Relaxed structures: SiH3Br

In SiH3Br, every Br atom was replaced by Cl or I. Each began in the structure of SiH3Br, and the atoms and the lattice relaxed within its symmetry.

SiH3Br (Pmn21), relaxed in HSE06+D3 (VASP):
{"group": "Pmn2_1", "cell": {"a": 7.304, "b": 5.87, "c": 4.595}, "sites": [["Br", "2a", 0, 0.3027, 0.113], ["H", "2a", 0, 0.9126, 0.6806], ["H", "4b", 0.1669, 0.833, 0.1276], ["Si", "2a", 0, 0.9344, 0.0007]]}

SiH3Br (Pmn21), relaxed in rVV10 (our DFT code):
{"group": "Pmn2_1", "cell": {"a": 6.949, "b": 5.695, "c": 4.388}, "sites": [["Br", "2a", 0, 0.3248, 0.1142], ["H", "2a", 0, 0.9108, 0.6633], ["H", "4b", 0.1766, 0.8353, 0.1362], ["Si", "2a", 0, 0.9372, 0.9996]]}

SiH3Br (Pmn21), relaxed in r2SCAN+D3(BJ) (our DFT code):
{"group": "Pmn2_1", "cell": {"a": 7.026, "b": 5.745, "c": 4.432}, "sites": [["Br", "2a", 0, 0.3224, 0.1085], ["H", "2a", 0, 0.9143, 0.6698], ["H", "4b", 0.1734, 0.8422, 0.1352], ["Si", "2a", 0, 0.9436, 0.0007]]}

SiH3Br (Pmn21), relaxed in LDA (GPAW):
{"group": "Pmn2_1", "cell": {"a": 6.5, "b": 5.43, "c": 4.117}, "sites": [["Br", "2a", 0, 0.3419, 0.117], ["H", "2a", 0, 0.9094, 0.6382], ["H", "4b", 0.1909, 0.8361, 0.1477], ["Si", "2a", 0, 0.9403, 0.9988]]}

SiH3Cl (Pmn21), relaxed in HSE06+D3 (VASP):
{"group": "Pmn2_1", "cell": {"a": 6.502, "b": 5.675, "c": 4.58}, "sites": [["Cl", "2a", 0, 0.0971, 0.1086], ["H", "2a", 0, 0.723, 0.6812], ["H", "4b", 0.1873, 0.6391, 0.1288], ["Si", "2a", 0, 0.7443, 0.002]]}

SiH3Cl (Pmn21), relaxed in rVV10 (our DFT code):
{"group": "Pmn2_1", "cell": {"a": 6.182, "b": 5.575, "c": 4.401}, "sites": [["Cl", "2a", 0, 0.1012, 0.1142], ["H", "2a", 0, 0.7156, 0.6653], ["H", "4b", 0.1985, 0.6308, 0.1346], ["Si", "2a", 0, 0.7361, 0.0008]]}

SiH3Cl (Pmn21), relaxed in r2SCAN+D3(BJ) (our DFT code):
{"group": "Pmn2_1", "cell": {"a": 6.231, "b": 5.607, "c": 4.434}, "sites": [["Cl", "2a", 0, 0.096, 0.1133], ["H", "2a", 0, 0.7171, 0.6701], ["H", "4b", 0.1955, 0.6317, 0.1323], ["Si", "2a", 0, 0.7379, 0.0015]]}

SiH3Cl (Pmn21), relaxed in LDA (SIESTA):
{"group": "Pmn2_1", "cell": {"a": 5.785, "b": 5.3, "c": 4.125}, "sites": [["Cl", "2a", 0, 0.1143, 0.1233], ["H", "2a", 0, 0.7093, 0.6343], ["H", "4b", 0.2166, 0.6221, 0.1466], ["Si", "2a", 0, 0.7307, 0.9987]]}

SiH3I (Pmn21), relaxed in HSE06+D3 (VASP):
{"group": "Pmn2_1", "cell": {"a": 7.425, "b": 6.306, "c": 4.689}, "sites": [["H", "2a", 0, 0.929, 0.6851], ["H", "4b", 0.1638, 0.8567, 0.1241], ["I", "2a", 0, 0.3289, 0.1175], ["Si", "2a", 0, 0.9518, 0.9987]]}

SiH3I (Pmn21), relaxed in rVV10 (our DFT code):
{"group": "Pmn2_1", "cell": {"a": 7.037, "b": 6.108, "c": 4.452}, "sites": [["H", "2a", 0, 0.9261, 0.6654], ["H", "4b", 0.174, 0.8551, 0.1319], ["I", "2a", 0, 0.3487, 0.1232], ["Si", "2a", 0, 0.9522, 0.9972]]}

SiH3I (Pmn21), relaxed in r2SCAN+D3(BJ) (our DFT code):
{"group": "Pmn2_1", "cell": {"a": 7.122, "b": 6.165, "c": 4.517}, "sites": [["H", "2a", 0, 0.9282, 0.6732], ["H", "4b", 0.1707, 0.8596, 0.1303], ["I", "2a", 0, 0.3433, 0.1173], ["Si", "2a", 0, 0.9558, 0.9983]]}

SiH3I (Pmn21), relaxed in LDA (GPAW):
{"group": "Pmn2_1", "cell": {"a": 6.618, "b": 5.829, "c": 4.207}, "sites": [["H", "2a", 0, 0.9191, 0.6423], ["H", "4b", 0.1872, 0.8485, 0.1423], ["I", "2a", 0, 0.3574, 0.1264], ["Si", "2a", 0, 0.9475, 0.9961]]}

SiH3I (Pmn21), held on the lattice of SiH3Br, relaxed in HSE06+D3 (VASP):
{"group": "Pmn2_1", "cell": {"a": 7.311, "b": 5.865, "c": 4.598}, "sites": [["H", "2a", 0, 0.9174, 0.6773], ["H", "4b", 0.167, 0.8439, 0.1261], ["I", "2a", 0, 0.3459, 0.1233], ["Si", "2a", 0, 0.9426, 0.9968]]}

SiH3I (Pmn21), held on the lattice of SiH3Br, relaxed in rVV10 (our DFT code):
{"group": "Pmn2_1", "cell": {"a": 6.948, "b": 5.695, "c": 4.388}, "sites": [["H", "2a", 0, 0.9129, 0.6574], ["H", "4b", 0.1774, 0.8433, 0.1326], ["I", "2a", 0, 0.3615, 0.1333], ["Si", "2a", 0, 0.9412, 0.9938]]}

SiH3I (Pmn21), held on the lattice of SiH3Br, relaxed in r2SCAN+D3(BJ) (our DFT code):
{"group": "Pmn2_1", "cell": {"a": 7.021, "b": 5.746, "c": 4.429}, "sites": [["H", "2a", 0, 0.9154, 0.6645], ["H", "4b", 0.1741, 0.8477, 0.1323], ["I", "2a", 0, 0.3584, 0.1247], ["Si", "2a", 0, 0.9458, 0.9956]]}

SiH3I (Pmn21), held on the lattice of SiH3Br, relaxed in LDA (SIESTA):
{"group": "Pmn2_1", "cell": {"a": 6.435, "b": 5.388, "c": 4.095}, "sites": [["H", "2a", 0, 0.8921, 0.6235], ["H", "4b", 0.1976, 0.8412, 0.1513], ["I", "2a", 0, 0.3718, 0.1342], ["Si", "2a", 0, 0.9292, 0.9892]]}
